Relaxed structures: LaRh3B

A uniaxial stress strained LaRh3B along [001]. Positive strain is tensile. The atoms and the rest of the lattice relaxed, so that the only stress is the imposed one.

LaRh3B (Pm-3m), relaxed in revPBE (GPAW):
{"group": "Pm-3m", "cell": {"a": 4.315}, "sites": [["B", "1b", 0.5, 0.5, 0.5], ["La", "1a", 0, 0, 0], ["Rh", "3c", 0, 0.5, 0.5]]}

LaRh3B (Pm-3m), relaxed in WC (SIESTA):
{"group": "Pm-3m", "cell": {"a": 4.246}, "sites": [["B", "1b", 0.5, 0.5, 0.5], ["La", "1a", 0, 0, 0], ["Rh", "3c", 0, 0.5, 0.5]]}

LaRh3B (Pm-3m), +0.75% uniaxial strain along [001], relaxed in PBEsol (our DFT code):
{"group": "P4/mmm", "cell": {"a": 4.216, "c": 4.256}, "sites": [["B", "1d", 0.5, 0.5, 0.5], ["La", "1a", 0, 0, 0], ["Rh", "1c", 0.5, 0.5, 0], ["Rh", "2e", 0, 0.5, 0.5]]}

LaRh3B (Pm-3m), +0.75% uniaxial strain along [001], relaxed in revPBE (GPAW):
{"group": "P4/mmm", "cell": {"a": 4.307, "c": 4.347}, "sites": [["B", "1d", 0.5, 0.5, 0.5], ["La", "1a", 0, 0, 0], ["Rh", "1c", 0.5, 0.5, 0], ["Rh", "2e", 0, 0.5, 0.5]]}

LaRh3B (Pm-3m), +1.5% uniaxial strain along [001], relaxed in PBEsol (our DFT code):
{"group": "P4/mmm", "cell": {"a": 4.208, "c": 4.287}, "sites": [["B", "1d", 0.5, 0.5, 0.5], ["La", "1a", 0, 0, 0], ["Rh", "1c", 0.5, 0.5, 0], ["Rh", "2e", 0, 0.5, 0.5]]}

LaRh3B (Pm-3m), +1.5% uniaxial strain along [001], relaxed in revPBE (GPAW):
{"group": "P4/mmm", "cell": {"a": 4.298, "c": 4.38}, "sites": [["B", "1d", 0.5, 0.5, 0.5], ["La", "1a", 0, 0, 0], ["Rh", "1c", 0.5, 0.5, 0], ["Rh", "2e", 0, 0.5, 0.5]]}

LaRh3B (Pm-3m), +2.25% uniaxial strain along [001], relaxed in PBEsol (our DFT code):
{"group": "P4/mmm", "cell": {"a": 4.2, "c": 4.319}, "sites": [["B", "1d", 0.5, 0.5, 0.5], ["La", "1a", 0, 0, 0], ["Rh", "1c", 0.5, 0.5, 0], ["Rh", "2e", 0, 0.5, 0.5]]}

LaRh3B (Pm-3m), +2.25% uniaxial strain along [001], relaxed in revPBE (GPAW):
{"group": "P4/mmm", "cell": {"a": 4.29, "c": 4.412}, "sites": [["B", "1d", 0.5, 0.5, 0.5], ["La", "1a", 0, 0, 0], ["Rh", "1c", 0.5, 0.5, 0], ["Rh", "2e", 0, 0.5, 0.5]]}

LaRh3B (Pm-3m), +2.25% uniaxial strain along [001], relaxed in r2SCAN (our DFT code):
{"group": "P4/mmm", "cell": {"a": 4.233, "c": 4.354}, "sites": [["B", "1d", 0.5, 0.5, 0.5], ["La", "1a", 0, 0, 0], ["Rh", "1c", 0.5, 0.5, 0], ["Rh", "2e", 0, 0.5, 0.5]]}

LaRh3B (Pm-3m), +2.25% uniaxial strain along [001], relaxed in WC (SIESTA):
{"group": "P4/mmm", "cell": {"a": 4.224, "c": 4.341}, "sites": [["B", "1d", 0.5, 0.5, 0.5], ["La", "1a", 0, 0, 0], ["Rh", "1c", 0.5, 0.5, 0], ["Rh", "2e", 0, 0.5, 0.5]]}

LaRh3B (Pm-3m), +2.25% uniaxial strain along [001], other dimensions held, relaxed in PBEsol (our DFT code):
{"group": "P4/mmm", "cell": {"a": 4.224, "c": 4.319}, "sites": [["B", "1d", 0.5, 0.5, 0.5], ["La", "1a", 0, 0, 0], ["Rh", "1c", 0.5, 0.5, 0], ["Rh", "2e", 0, 0.5, 0.5]]}

LaRh3B (Pm-3m), +2.25% uniaxial strain along [001], other dimensions held, relaxed in revPBE (GPAW):
{"group": "P4/mmm", "cell": {"a": 4.315, "c": 4.412}, "sites": [["B", "1d", 0.5, 0.5, 0.5], ["La", "1a", 0, 0, 0], ["Rh", "1c", 0.5, 0.5, 0], ["Rh", "2e", 0, 0.5, 0.5]]}
